Relaxed structures: NiC2O4

In NiC2O4, every Ni atom was replaced by Pd or Pt. Each began in the structure of NiC2O4, and the atoms and the lattice relaxed within its symmetry.

NiC2O4 (P21/c), spin-polarized, relaxed in PBEsol (VASP):
{"group": "P2_1/c", "cell": {"a": 5.268, "b": 4.956, "c": 5.944, "beta": 120.23}, "sites": [["C", "4e", 0.4533, 0.62, 0.4074], ["Ni", "2a", 0, 0, 0], ["O", "4e", 0.1907, 0.7069, 0.3147], ["O", "4e", 0.3567, 0.2165, 0.1393]]}

PdC2O4 (P21/c), held on the lattice of NiC2O4, relaxed in PBEsol (VASP):
{"group": "P2_1/c", "cell": {"a": 5.267, "b": 4.957, "c": 5.944, "beta": 120.23}, "sites": [["C", "4e", 0.4695, 0.6382, 0.4454], ["O", "4e", 0.222, 0.7413, 0.3855], ["O", "4e", 0.3374, 0.2426, 0.5859], ["Pd", "2a", 0, 0, 0]]}
